Relaxed structures from a DFT study of P on O's site in ZrO2 (Pca21)

They can include metastable forms and reference structures, such as a clean host or a free molecule. Learned potentials proposed many of the starting structures, and made any amorphous part.

A periodic cell (O127PZr64, charge +2, atomic moments summing to 0.7 μB), relaxed in r2SCAN:
192
Lattice="0 10.1442 10.1948 0 10.1442 -10.1948 -10.5722 10.1442 0" pbc="T T T"
O -1.211 10.438 -8.913
O -3.851 14.978 -8.923
O -6.499 15.41 -8.92
O -7.236 18.121 -8.348
P -0.188 11.987 -8.159
O -1.657 12.842 -8.227
Zr -5.455 14.044 -7.651
Zr -8.086 16.399 -7.651
Zr -0.15 8.942 -7.625
Zr -2.962 11.211 -7.576
O -4.062 15.03 -6.372
O -6.704 15.399 -6.377
O -9.292 20.017 -6.36
O -1.484 10.281 -6.34
O -8.629 22.475 -5.86
O -0.701 7.944 -5.831
O -3.361 12.325 -5.81
O -5.994 13.029 -5.831
O -8.624 17.364 -5.8
O -3.377 17.428 -5.849
O -5.996 18.087 -5.818
O -0.681 13.181 -5.672
Zr -10.418 21.504 -5.174
Zr -2.492 8.934 -5.064
Zr -5.151 11.346 -5.07
Zr -7.77 14.037 -5.112
Zr -2.489 14.031 -5.066
Zr -10.409 16.389 -5.106
Zr -5.127 16.394 -5.095
Zr -7.77 19.064 -5.075
O -1.228 5.266 -3.831
O -3.866 9.961 -3.816
O -6.504 10.321 -3.816
O -1.212 10.356 -3.833
O -9.159 15.006 -3.815
O -3.876 15.03 -3.812
O -6.517 15.404 -3.816
O -1.225 15.419 -3.799
O -9.16 20.113 -3.84
O -3.864 20.097 -3.822
O -6.504 20.465 -3.825
O -9.128 25.189 -3.788
O -1.924 7.963 -3.266
O -4.592 12.332 -3.257
O -7.219 13.015 -3.293
O -9.864 17.404 -3.273
O -4.577 17.405 -3.275
O -1.932 18.078 -3.297
O -9.853 22.489 -3.309
O -7.204 23.163 -3.281
O -1.966 13.051 -3.231
O -7.229 18.096 -3.243
Zr -0.166 3.892 -2.579
Zr -2.804 6.261 -2.576
Zr -0.151 8.986 -2.577
Zr -8.057 11.303 -2.602
Zr -0.154 14.024 -2.559
Zr -2.809 16.381 -2.556
Zr -5.448 19.1 -2.551
Zr -8.102 21.466 -2.573
Zr -5.44 8.953 -2.548
Zr -2.798 11.326 -2.55
Zr -5.461 14.035 -2.542
Zr -8.105 16.391 -2.55
O -1.422 5.267 -1.29
O -4.058 9.946 -1.271
O -6.698 10.338 -1.265
O -1.417 10.33 -1.281
O -9.368 15.021 -1.254
O -4.078 15.03 -1.27
O -6.727 15.399 -1.265
O -1.426 15.413 -1.264
O -9.346 20.101 -1.286
O -4.066 20.106 -1.274
O -6.704 20.484 -1.28
O -9.351 25.165 -1.263
O -0.757 2.881 -0.777
O -8.658 12.325 -0.766
O -3.349 7.247 -0.726
O -5.995 7.942 -0.728
O -0.704 7.961 -0.723
O -3.358 12.328 -0.71
O -6.019 13.029 -0.707
O -0.705 13.028 -0.725
O -8.647 17.397 -0.706
O -3.364 17.401 -0.73
O -5.993 18.099 -0.714
O -0.707 18.109 -0.728
O -8.633 22.475 -0.738
O -3.337 22.474 -0.713
O -5.982 23.17 -0.724
O -8.611 27.518 -0.684
Zr -10.399 11.275 -0.328
Zr -2.498 3.923 -0.084
Zr -5.124 6.242 -0.025
Zr -7.756 8.952 -0.002
Zr -2.479 8.964 -0.014
Zr -5.119 11.323 -0.012
Zr -7.787 14.022 -0.007
Zr -2.479 14.033 -0.008
Zr -10.413 16.424 -0.016
Zr -5.146 16.381 0.001
Zr -7.768 19.12 -0.032
Zr -2.502 19.055 -0.033
Zr -10.41 21.475 -0.01
Zr -5.128 21.467 -0.019
Zr -7.772 24.166 0
Zr -10.405 26.539 -0.013
O -9.154 10.071 1.228
O -1.288 5.255 1.263
O -3.857 9.949 1.277
O -6.479 10.309 1.289
O -1.217 10.333 1.266
O -9.167 15.018 1.322
O -3.867 15.025 1.272
O -6.526 15.375 1.283
O -1.219 15.42 1.278
O -9.152 20.085 1.265
O -3.892 20.052 1.275
O -6.51 20.485 1.273
O -9.146 25.179 1.282
O -4.598 7.238 1.801
O -1.944 7.963 1.833
O -4.615 12.326 1.831
O -7.351 12.984 1.824
O -1.942 13.034 1.825
O -4.59 17.388 1.822
O -7.238 18.106 1.808
O -1.938 18.143 1.811
O -9.856 22.482 1.816
O -4.507 22.496 1.817
O -7.199 23.164 1.821
O -9.859 27.576 1.825
O -9.901 17.355 1.867
Zr -2.856 6.288 2.527
Zr -5.427 8.94 2.549
Zr -0.163 8.969 2.539
Zr -2.809 11.332 2.532
Zr -5.465 14.021 2.549
Zr -0.164 14.036 2.538
Zr -2.807 16.401 2.532
Zr -5.482 19.078 2.532
Zr -8.1 21.468 2.541
Zr -7.993 11.229 2.605
Zr -8.064 16.433 2.564
Zr -0.144 4.265 2.693
O -4.069 9.963 3.824
O -6.68 10.306 3.839
O -1.431 10.342 3.806
O -4.081 15.023 3.805
O -6.718 15.389 3.833
O -1.431 15.405 3.815
O -9.363 20.118 3.801
O -4.117 20.086 3.841
O -6.72 20.477 3.825
O -9.354 25.166 3.821
O -1.446 5.371 3.861
O -9.311 15.127 3.916
O -6.008 18.076 4.345
O -0.694 8.005 4.413
O -3.356 12.332 4.37
O -6.01 13.008 4.358
O -0.704 13.038 4.378
O -8.642 17.449 4.374
O -3.351 17.397 4.364
O -8.639 22.477 4.386
Zr -2.494 8.973 5.074
Zr -5.114 11.326 5.099
Zr -7.763 14.026 5.123
Zr -2.486 14.034 5.075
Zr -5.125 16.391 5.082
Zr -7.764 19.115 5.085
Zr -10.42 21.471 5.076
Zr -10.407 16.482 5.183
O -9.158 20.099 6.331
O -1.239 10.339 6.352
O -3.864 15.027 6.362
O -6.493 15.397 6.376
O -4.575 12.328 6.921
O -1.943 13.036 6.907
O -4.566 17.409 6.908
O -7.213 18.095 6.92
O -9.842 17.401 6.966
O -9.89 22.425 6.979
Zr -0.188 8.943 7.587
Zr -2.817 11.338 7.617
Zr -5.447 14.024 7.632
Zr -8.058 16.396 7.669
O -9.28 19.991 8.833
O -1.437 10.287 8.873
O -4.04 15.011 8.908
O -6.688 15.386 8.925

A periodic cell (O127PZr64, charge +5), relaxed in r2SCAN:
192
Lattice="0 10.1442 10.1948 0 10.1442 -10.1948 -10.5722 10.1442 0" pbc="T T T"
O -1.247 10.324 -8.917
O -3.871 15.013 -8.916
O -6.506 15.428 -8.925
O -9.212 20.277 -8.875
O -1.788 12.943 -8.407
O -7.26 18.168 -8.322
Zr -0.189 8.926 -7.632
Zr -2.828 11.306 -7.638
Zr -5.459 14.041 -7.645
Zr -8.078 16.389 -7.647
O -1.398 10.34 -6.363
O -4.085 15.026 -6.357
O -6.721 15.379 -6.39
O -1.516 15.427 -6.298
O -9.316 20.014 -6.32
O -6.653 20.348 -6.242
O -3.374 17.442 -5.857
O -8.712 22.465 -5.914
O -0.716 7.942 -5.835
O -3.359 12.322 -5.838
O -5.997 13.023 -5.786
O -0.771 13.018 -5.786
O -8.626 17.342 -5.768
O -6.008 18.042 -5.822
Zr -2.481 8.954 -5.085
Zr -5.111 11.316 -5.122
Zr -7.774 14.031 -5.113
Zr -10.432 16.368 -5.125
Zr -5.122 16.394 -5.101
Zr -10.417 21.449 -5.061
Zr -2.546 13.982 -5.012
Zr -7.762 18.993 -4.99
O -6.519 15.385 -3.87
O -1.22 5.268 -3.81
O -3.876 9.951 -3.808
O -1.23 10.341 -3.807
O -6.514 10.352 -3.813
O -9.183 15.014 -3.848
O -3.864 15.049 -3.808
O -1.212 15.378 -3.798
O -9.148 20.112 -3.801
O -3.835 20.105 -3.809
O -6.476 20.461 -3.774
O -9.131 25.176 -3.823
O -1.927 7.961 -3.263
O -4.559 12.35 -3.313
O -9.852 17.433 -3.293
O -4.553 17.414 -3.265
O -1.888 18.08 -3.295
O -9.85 22.494 -3.304
O -7.193 23.144 -3.334
O -1.949 13.025 -3.222
O -7.191 18.106 -3.204
O -7.247 13.082 -3.132
Zr -8.038 11.268 -2.652
Zr -0.16 3.878 -2.576
Zr -2.792 6.257 -2.551
Zr -0.168 8.988 -2.554
Zr -5.374 14.053 -2.627
Zr -8.143 16.427 -2.641
Zr -2.774 16.396 -2.558
Zr -5.446 8.946 -2.53
Zr -2.813 11.31 -2.526
Zr -0.141 14.029 -2.522
Zr -5.403 19.115 -2.516
Zr -8.07 21.472 -2.534
O -6.53 15.627 -1.419
O -1.385 5.24 -1.261
O -4.084 9.961 -1.255
O -1.428 10.319 -1.26
O -9.261 15.03 -1.307
O -4.025 15.014 -1.267
O -1.398 15.427 -1.257
O -9.349 20.089 -1.26
O -4.056 20.125 -1.256
O -6.708 20.49 -1.25
O -9.333 25.201 -1.27
O -6.745 10.407 -1.22
O -0.712 2.849 -0.748
O -3.346 7.263 -0.719
O -0.704 7.945 -0.728
O -6.013 7.995 -0.691
O -3.389 12.337 -0.712
O -0.712 13.024 -0.71
O -6.028 13.085 -0.73
O -8.614 17.351 -0.696
O -3.316 17.409 -0.74
O -0.684 18.15 -0.702
O -8.646 22.493 -0.738
O -3.341 22.485 -0.724
O -5.995 23.178 -0.743
O -8.643 27.616 -0.742
O -5.94 18.166 -0.636
Zr -7.489 14.355 -0.291
O -8.796 12.557 -0.152
Zr -0.044 1.06 -0.102
Zr -2.485 3.894 -0.006
Zr -5.125 6.247 -0.033
Zr -7.774 8.979 0.04
Zr -2.496 8.972 0.01
Zr -5.112 11.325 0.016
Zr -2.468 14.039 -0.004
Zr -10.442 16.446 -0.047
Zr -5.022 16.472 -0.001
Zr -7.757 19.109 -0.011
Zr -2.51 19.093 0.009
Zr -10.404 21.466 0.01
Zr -5.134 21.489 0.006
Zr -7.764 24.181 0.003
Zr -10.403 26.554 -0.003
O -9.216 14.647 1.242
O -6.544 15.365 1.219
O -1.269 5.3 1.306
O -3.864 9.982 1.285
O -1.211 10.323 1.285
P -9.016 13.059 1.332
O -3.852 15.046 1.293
O -1.21 15.414 1.287
O -9.151 20.061 1.287
O -3.871 20.096 1.286
O -6.513 20.484 1.29
O -9.145 25.19 1.272
O -6.483 10.348 1.359
O -4.59 7.257 1.794
O -1.925 7.959 1.819
O -4.657 12.366 1.819
O -1.952 13.027 1.832
O -9.849 17.257 1.821
O -4.565 17.402 1.84
O -1.94 18.102 1.828
O -9.851 22.465 1.834
O -4.536 22.492 1.83
O -7.212 23.168 1.826
O -9.841 27.584 1.82
O -7.529 12.977 1.851
O -7.226 18.107 1.854
Zr -2.865 6.295 2.534
Zr -0.159 8.943 2.538
Zr -0.159 14.023 2.534
Zr -5.439 19.118 2.537
Zr -8.09 21.463 2.549
Zr -5.402 8.918 2.576
Zr -2.797 11.334 2.56
Zr -5.38 14.072 2.597
Zr -2.782 16.4 2.565
Zr -8.066 16.496 2.654
Zr -0.421 4.038 2.75
Zr -7.977 11.034 2.789
O -4.063 9.971 3.84
O -1.411 10.318 3.815
O -4.079 15.026 3.838
O -9.398 15.05 3.813
O -6.72 15.355 3.81
O -1.425 15.385 3.833
O -9.347 20.082 3.825
O -4.047 20.081 3.827
O -6.685 20.472 3.831
O -9.353 25.154 3.807
O -6.066 12.93 4.261
O -0.695 7.937 4.357
O -3.367 12.352 4.362
O -0.695 13.016 4.384
O -8.626 17.402 4.396
O -3.343 17.392 4.401
O -6.006 18.074 4.351
O -8.614 22.435 4.431
Zr -2.468 8.962 5.091
Zr -5.1 11.326 5.136
Zr -7.782 14.009 5.101
Zr -2.466 14.025 5.107
Zr -5.115 16.418 5.124
Zr -7.745 19.118 5.082
Zr -10.41 21.461 5.092
Zr -10.423 16.42 5.161
O -1.199 10.327 6.381
O -3.852 15.034 6.378
O -6.507 15.389 6.356
O -9.138 20.069 6.363
O -4.55 12.357 6.905
O -1.901 13.021 6.906
O -9.848 17.402 6.929
O -4.579 17.403 6.948
O -7.203 18.11 6.916
O -9.822 22.446 7.01
Zr -0.149 8.941 7.631
Zr -2.817 11.348 7.629
Zr -5.441 14.048 7.643
Zr -8.072 16.405 7.645
O -1.458 10.3 8.898
O -4.041 15.024 8.921
O -6.694 15.418 8.915
O -9.343 20.24 8.913

A periodic cell (O127PZr64, charge +4, atomic moments summing to 0.7 μB), relaxed in r2SCAN:
192
Lattice="0 10.1442 10.1948 0 10.1442 -10.1948 -10.5722 10.1442 0" pbc="T T T"
O -9.249 20.12 -8.984
O -1.221 10.404 -8.912
O -3.914 15.007 -8.919
O -6.538 15.449 -8.902
O -1.904 13.027 -8.414
O -7.292 18.216 -8.292
Zr -0.215 8.934 -7.652
Zr -2.838 11.312 -7.633
Zr -5.465 14.046 -7.645
Zr -8.098 16.407 -7.642
O -1.43 10.334 -6.358
O -4.044 15.029 -6.359
O -6.707 15.401 -6.361
O -9.338 20.069 -6.371
O -0.694 13.032 -5.882
O -8.569 22.507 -5.925
O -0.714 7.962 -5.822
O -3.341 12.337 -5.802
O -5.993 13.033 -5.801
O -8.629 17.381 -5.782
O -3.367 17.428 -5.83
O -5.985 18.063 -5.803
Zr -2.489 8.964 -5.088
Zr -5.139 11.335 -5.094
Zr -7.771 14.032 -5.101
Zr -2.494 14.022 -5.058
Zr -10.417 16.392 -5.108
Zr -5.122 16.375 -5.079
Zr -10.481 21.439 -5.066
Zr -7.748 19.029 -5.018
O -1.213 5.268 -3.825
O -3.871 9.968 -3.815
O -6.534 10.332 -3.827
O -1.221 10.337 -3.814
O -9.165 15.015 -3.828
O -3.861 15.014 -3.794
O -6.512 15.396 -3.806
O -1.214 15.381 -3.8
O -9.159 20.12 -3.834
O -3.867 20.097 -3.81
O -6.5 20.478 -3.78
O -9.826 22.515 -3.359
O -1.927 7.971 -3.27
O -1.921 13 -3.292
O -9.859 17.41 -3.263
O -4.582 17.399 -3.255
O -1.927 18.073 -3.294
O -4.604 12.33 -3.242
O -7.252 13.043 -3.216
O -7.217 18.102 -3.227
O -7.18 23.174 -3.227
Zr -0.169 3.886 -2.57
Zr -2.789 6.278 -2.551
Zr -5.453 8.976 -2.56
Zr -8.092 11.316 -2.56
Zr -8.104 16.387 -2.567
Zr -0.16 8.957 -2.538
Zr -2.822 11.327 -2.538
Zr -5.46 14.031 -2.525
Zr -0.152 14.024 -2.541
Zr -2.824 16.401 -2.53
Zr -5.431 19.103 -2.52
Zr -8.09 21.456 -2.536
O -1.405 5.249 -1.298
O -4.074 9.951 -1.267
O -6.715 10.34 -1.271
O -1.433 10.338 -1.274
O -9.339 15.02 -1.295
O -6.72 15.429 -1.268
O -1.433 15.409 -1.263
O -9.347 20.109 -1.277
O -4.056 20.108 -1.256
O -9.362 25.183 -1.283
O -4.088 15.03 -1.245
O -6.705 20.486 -1.247
O -0.702 2.896 -0.663
O -3.356 7.26 -0.699
O -6.024 7.943 -0.729
O -0.719 7.976 -0.706
O -3.378 12.347 -0.717
O -6.065 13.039 -0.65
O -0.725 13.024 -0.74
O -8.65 17.397 -0.707
O -3.371 17.403 -0.703
O -5.992 18.106 -0.692
O -0.718 18.121 -0.717
O -8.652 22.494 -0.747
O -3.365 22.491 -0.741
O -5.977 23.185 -0.679
O -8.642 27.534 -0.699
O -8.683 12.301 -0.574
Zr -2.524 3.914 -0.06
Zr -10.482 11.245 -0.139
Zr -7.827 14.083 -0.082
Zr -5.139 6.238 -0.019
Zr -7.759 8.927 -0.05
Zr -2.497 8.978 0.004
Zr -5.113 11.343 -0.021
Zr -2.486 14.044 0.002
Zr -10.418 16.425 -0.035
Zr -5.146 16.395 0.025
Zr -7.766 19.112 -0.006
Zr -2.503 19.095 -0.007
Zr -10.418 21.476 0.001
Zr -5.13 21.47 0.024
Zr -7.784 24.175 0.015
Zr -10.433 26.543 0
O -1.388 5.415 1.206
O -9.263 14.999 1.244
O -3.868 9.986 1.288
O -6.467 10.301 1.251
O -1.224 10.351 1.272
O -3.873 15.03 1.298
O -6.561 15.301 1.294
O -1.232 15.412 1.281
O -9.155 20.087 1.277
O -3.866 20.09 1.293
O -6.511 20.464 1.295
O -9.166 25.181 1.274
O -4.62 7.256 1.809
O -1.962 13.04 1.831
O -7.219 18.073 1.828
O -1.958 18.126 1.823
O -9.866 22.478 1.826
O -7.22 23.176 1.833
O -9.88 27.552 1.84
O -1.973 8.018 1.884
O -4.696 12.344 1.856
O -9.889 17.36 1.867
O -4.603 17.379 1.856
O -4.562 22.475 1.85
O -7.555 13.073 2.107
Zr -0.501 4.101 2.504
Zr -2.89 6.322 2.535
Zr -0.17 8.982 2.531
Zr -7.982 10.862 2.531
Zr -8.084 16.421 2.522
Zr -2.791 16.396 2.54
Zr -5.394 8.932 2.582
Zr -2.809 11.344 2.554
Zr -0.159 14.034 2.551
Zr -5.382 14.084 2.619
Zr -5.445 19.108 2.561
Zr -8.095 21.469 2.553
P -8.948 13.14 2.913
O -9.031 14.658 3.697
O -4.054 9.965 3.839
O -1.419 10.356 3.814
O -4.02 15.032 3.837
O -1.414 15.411 3.826
O -9.345 20.076 3.822
O -4.068 20.113 3.83
O -6.718 20.472 3.833
O -9.344 25.175 3.816
O -1.383 5.351 3.851
O -6.648 10.267 3.909
O -6.609 15.478 3.867
O -0.686 8.018 4.426
O -3.353 12.34 4.382
O -5.972 13.048 4.42
O -0.695 13.038 4.396
O -8.662 17.279 4.38
O -3.345 17.42 4.366
O -6 18.127 4.403
O -8.638 22.465 4.396
Zr -2.491 8.984 5.086
Zr -5.103 11.324 5.124
Zr -2.461 14.039 5.107
Zr -5.071 16.448 5.105
Zr -7.774 19.09 5.085
Zr -10.407 21.466 5.09
Zr -10.454 16.521 5.225
Zr -7.57 14.152 5.267
O -9.121 15.085 6.337
O -1.243 10.343 6.366
O -3.84 15.044 6.387
O -6.442 15.432 6.442
O -9.159 20.09 6.359
O -4.566 12.332 6.928
O -1.934 13.039 6.947
O -4.561 17.433 6.932
O -7.239 18.102 6.929
O -9.872 17.417 6.968
O -9.883 22.437 6.988
Zr -0.195 8.978 7.617
Zr -2.822 11.338 7.629
Zr -5.397 14.011 7.703
Zr -8.072 16.411 7.686
O -1.422 10.334 8.9
O -4.049 15.045 8.926
O -6.707 15.392 8.944
O -9.349 20.076 8.879

A periodic cell (O63PZr32, charge +1), relaxed in r2SCAN:
96
Lattice="10.5722 0 0 5.2861 -10.1442 0 5.2861 0 -10.1948" pbc="T T T"
Zr 15.987 -3.916 -10.184
O 19.936 -9.881 -8.967
O 6.671 -0.311 -9.002
O 14.689 -9.978 -8.936
O 17.271 -5.255 -8.897
O 11.957 -5.137 -8.936
O 14.601 -5.042 -8.899
O 9.238 -4.675 -8.943
O 12.022 -0.15 -8.933
O 16.488 -7.927 -8.374
O 13.257 -7.436 -8.423
O 11.257 -2.875 -8.365
O 13.907 -2.177 -8.403
P 11.534 -7.766 -8.302
O 8.693 -7.17 -8.348
O 5.91 -2.923 -8.331
O 8.575 -2.045 -8.245
Zr 18.35 -8.908 -7.683
Zr 5.086 -1.148 -7.703
Zr 13.156 -9.379 -7.586
Zr 15.772 -6.194 -7.581
Zr 10.236 -5.855 -7.571
Zr 13.069 -3.87 -7.631
Zr 7.684 -3.776 -7.647
Zr 10.491 -1.2 -7.627
O 9.187 -9.9 -6.429
O 6.485 -5.217 -6.353
O 14.425 -4.885 -6.363
O 6.545 -0.304 -6.376
O 11.853 -0.15 -6.401
O 14.546 -10.025 -6.288
O 11.781 -5.201 -6.338
O 9.062 -4.747 -6.278
O 7.218 -7.907 -5.864
O 15.139 -7.27 -5.881
O 4.562 -2.17 -5.858
O 7.201 -2.882 -5.76
O 12.512 -2.845 -5.83
O 9.909 -2.183 -5.767
O 9.862 -7.148 -5.749
O 12.628 -8.087 -5.648
Zr 10.776 -8.884 -5.173
Zr 16.043 -8.954 -5.11
Zr 13.364 -6.287 -5.095
Zr 8.083 -6.246 -5.052
Zr 5.415 -3.843 -5.074
Zr 13.409 -1.148 -5.135
Zr 10.76 -3.849 -5.014
Zr 8.112 -1.232 -5.036
O 9.371 -9.929 -3.878
O 11.998 -0.19 -3.87
O 14.647 -9.948 -3.807
O 12.016 -5.263 -3.79
O 6.697 -5.243 -3.812
O 9.366 -4.876 -3.773
O 14.634 -4.886 -3.82
O 6.705 -0.19 -3.829
O 6.002 -7.954 -3.322
O 11.255 -7.956 -3.254
O 13.929 -7.249 -3.278
O 5.988 -2.87 -3.255
O 3.359 -2.176 -3.285
O 8.655 -2.206 -3.256
O 8.623 -7.23 -3.246
O 11.307 -2.89 -3.225
Zr 7.794 -8.974 -2.616
Zr 13.042 -8.95 -2.596
Zr 5.112 -6.27 -2.573
Zr 7.76 -3.894 -2.554
Zr 10.414 -1.191 -2.575
Zr 5.132 -1.14 -2.589
Zr 10.41 -6.259 -2.527
Zr 13.077 -3.885 -2.538
O 1.272 -0.241 -1.356
O 14.419 -9.986 -1.322
O 9.163 -9.936 -1.304
O 6.499 -5.265 -1.282
O 11.783 -5.261 -1.251
O 3.879 -4.891 -1.272
O 6.509 -0.177 -1.288
O 9.131 -4.86 -1.25
O 7.186 -7.964 -0.855
O 4.527 -7.292 -0.801
O 12.489 -7.933 -0.725
O 9.802 -7.25 -0.674
O 1.945 -2.923 -0.666
O 7.215 -2.867 -0.739
O 4.578 -2.166 -0.731
O 9.884 -2.179 -0.707
Zr 5.452 -9.016 -0.194
Zr 7.994 -6.246 -0.074
Zr 2.825 -1.206 -0.058
Zr 10.739 -8.946 -0.036
Zr 13.373 -6.239 -0.013
Zr 5.456 -3.851 -0.048
Zr 8.084 -1.169 -0.036

A periodic cell (O63PZr32, charge +3), relaxed in r2SCAN:
96
Lattice="10.5722 0 0 5.2861 -10.1442 0 5.2861 0 -10.1948" pbc="T T T"
O 11.99 -10.133 -8.986
O 14.706 -9.968 -8.924
O 20.059 -9.766 -8.868
O 11.989 -5.31 -8.89
O 17.298 -5.3 -8.937
O 9.313 -4.904 -8.93
O 14.643 -4.862 -8.939
O 12.039 -0.214 -8.933
O 16.641 -7.912 -8.396
O 13.88 -7.287 -8.413
O 6.005 -2.876 -8.415
O 11.283 -2.942 -8.378
O 8.625 -2.151 -8.36
O 13.955 -2.098 -8.41
P 10.307 -8.453 -8.303
O 8.968 -7.446 -8.268
Zr 15.686 -6.229 -7.667
Zr 7.736 -3.865 -7.697
Zr 13.113 -3.835 -7.671
Zr 10.426 -1.236 -7.664
Zr 13.187 -9.025 -7.618
Zr 5.183 -1.247 -7.6
Zr 18.151 -9.035 -7.546
Zr 10.441 -5.917 -7.499
O 9.123 -9.972 -6.375
O 14.461 -9.965 -6.369
O 6.539 -5.274 -6.402
O 14.46 -4.877 -6.391
O 9.195 -4.769 -6.388
O 6.578 -0.237 -6.379
O 11.747 -0.165 -6.378
O 11.859 -5.146 -6.325
O 12.502 -7.904 -5.942
O 15.158 -7.269 -5.868
O 7.23 -2.9 -5.862
O 12.533 -2.82 -5.872
O 4.611 -2.205 -5.862
O 7.218 -7.95 -5.778
O 9.897 -2.156 -5.803
O 9.913 -7.106 -5.749
Zr 10.76 -8.917 -5.201
Zr 8.116 -6.237 -5.095
Zr 13.402 -6.246 -5.104
Zr 5.478 -3.907 -5.114
Zr 8.091 -1.213 -5.104
Zr 13.406 -1.181 -5.091
Zr 15.992 -8.942 -5.047
Zr 10.778 -3.809 -5.037
O 9.406 -9.937 -3.86
O 6.719 -0.17 -3.857
O 12.018 -0.179 -3.881
O 14.632 -9.975 -3.838
O 6.717 -5.281 -3.832
O 12.036 -5.238 -3.819
O 9.366 -4.866 -3.837
O 14.661 -4.878 -3.84
O 11.323 -7.935 -3.345
O 13.969 -7.281 -3.345
O 8.652 -7.242 -3.294
O 6.037 -2.883 -3.307
O 11.341 -2.879 -3.261
O 3.397 -2.174 -3.294
O 8.669 -2.217 -3.291
O 5.98 -8.034 -3.16
Zr 7.873 -8.989 -2.637
Zr 13.053 -8.955 -2.602
Zr 10.443 -6.26 -2.598
Zr 5.145 -6.243 -2.584
Zr 7.79 -3.914 -2.58
Zr 13.112 -3.873 -2.562
Zr 5.171 -1.174 -2.592
Zr 10.42 -1.207 -2.61
O 1.359 -0.319 -1.392
O 14.457 -9.993 -1.324
O 9.211 -9.942 -1.292
O 6.535 -5.261 -1.275
O 11.845 -5.278 -1.3
O 3.902 -4.878 -1.294
O 9.192 -4.872 -1.295
O 6.545 -0.193 -1.298
O 7.278 -7.948 -0.793
O 4.545 -7.235 -0.8
O 12.539 -7.958 -0.747
O 9.902 -7.252 -0.748
O 1.988 -2.925 -0.691
O 7.232 -2.891 -0.738
O 4.6 -2.19 -0.736
O 9.893 -2.181 -0.744
Zr 5.543 -8.963 -0.467
Zr 13.364 -6.222 -0.098
Zr 10.762 -3.896 -0.059
Zr 8.092 -1.236 -0.079
Zr 10.767 -8.961 -0.044
Zr 8.133 -6.246 -0.04
Zr 5.457 -3.899 -0.035
Zr 2.849 -1.18 -0.034

A periodic cell (O63PZr32, charge +3), relaxed in r2SCAN:
96
Lattice="10.5722 0 0 5.2861 -10.1442 0 5.2861 0 -10.1948" pbc="T T T"
Zr 8.07 -1.163 -10.17
O 19.9 -9.903 -8.96
O 12.033 -5.221 -8.971
O 9.209 -4.75 -9.023
O 11.963 -10.087 -8.926
O 14.672 -9.956 -8.901
O 17.273 -5.29 -8.918
O 14.656 -4.885 -8.928
O 11.951 -0.28 -8.928
O 16.638 -7.942 -8.412
O 13.863 -7.287 -8.398
O 5.97 -2.812 -8.415
O 13.902 -2.139 -8.395
O 11.187 -3.041 -8.289
O 8.565 -2.097 -8.299
O 8.934 -7.407 -8.176
Zr 15.686 -6.258 -7.661
Zr 10.451 -5.632 -7.682
Zr 7.666 -3.824 -7.669
Zr 10.407 -1.245 -7.65
Zr 18.202 -9.093 -7.626
Zr 13.189 -9.014 -7.568
Zr 13.14 -3.836 -7.644
Zr 5.105 -1.127 -7.645
P 10.367 -7.979 -7.467
O 14.479 -9.988 -6.359
O 6.481 -5.258 -6.39
O 14.44 -4.908 -6.378
O 9.121 -4.78 -6.365
O 11.765 -0.185 -6.369
O 9.085 -10.021 -6.32
O 11.851 -5.164 -6.323
O 6.58 -0.308 -6.349
O 10.013 -7.24 -5.999
O 7.238 -7.937 -5.851
O 15.135 -7.303 -5.868
O 4.579 -2.214 -5.871
O 12.518 -8 -5.835
O 7.217 -2.926 -5.789
O 12.521 -2.849 -5.838
O 9.892 -2.173 -5.782
Zr 10.793 -9.104 -5.057
Zr 16.027 -8.954 -5.07
Zr 13.39 -6.268 -5.094
Zr 8.05 -6.225 -5.119
Zr 5.432 -3.883 -5.098
Zr 8.114 -1.237 -5.097
Zr 13.376 -1.218 -5.054
Zr 10.767 -3.826 -5.024
O 9.385 -9.988 -3.784
O 14.64 -9.964 -3.832
O 6.726 -5.29 -3.846
O 12.016 -5.266 -3.808
O 9.369 -4.915 -3.845
O 14.653 -4.915 -3.835
O 6.719 -0.219 -3.814
O 12.017 -0.176 -3.819
O 8.684 -7.297 -3.387
O 11.314 -7.957 -3.33
O 13.955 -7.274 -3.282
O 11.325 -2.879 -3.258
O 3.391 -2.22 -3.271
O 8.666 -2.219 -3.275
O 6.01 -7.975 -3.244
O 5.998 -2.916 -3.243
Zr 7.813 -8.958 -2.563
Zr 13.052 -8.95 -2.575
Zr 5.146 -6.265 -2.559
Zr 10.426 -6.271 -2.582
Zr 7.786 -3.911 -2.575
Zr 13.084 -3.897 -2.552
Zr 10.413 -1.193 -2.589
Zr 5.137 -1.211 -2.521
O 14.463 -9.952 -1.319
O 6.534 -5.263 -1.302
O 11.821 -5.276 -1.279
O 3.893 -4.896 -1.31
O 9.179 -4.884 -1.295
O 1.238 -0.231 -1.302
O 6.523 -0.173 -1.278
O 9.139 -9.961 -1.25
O 9.847 -7.292 -0.782
O 7.175 -7.95 -0.722
O 12.522 -7.951 -0.727
O 4.573 -7.243 -0.671
O 1.96 -2.895 -0.701
O 7.214 -2.869 -0.737
O 4.567 -2.158 -0.678
O 9.867 -2.177 -0.742
Zr 5.416 -9.029 -0.187
Zr 13.342 -6.208 -0.081
Zr 5.472 -3.853 -0.094
Zr 10.73 -8.976 -0.025
Zr 8.114 -6.262 -0.041
Zr 10.735 -3.879 -0.037
Zr 8.102 -1.183 -0.045
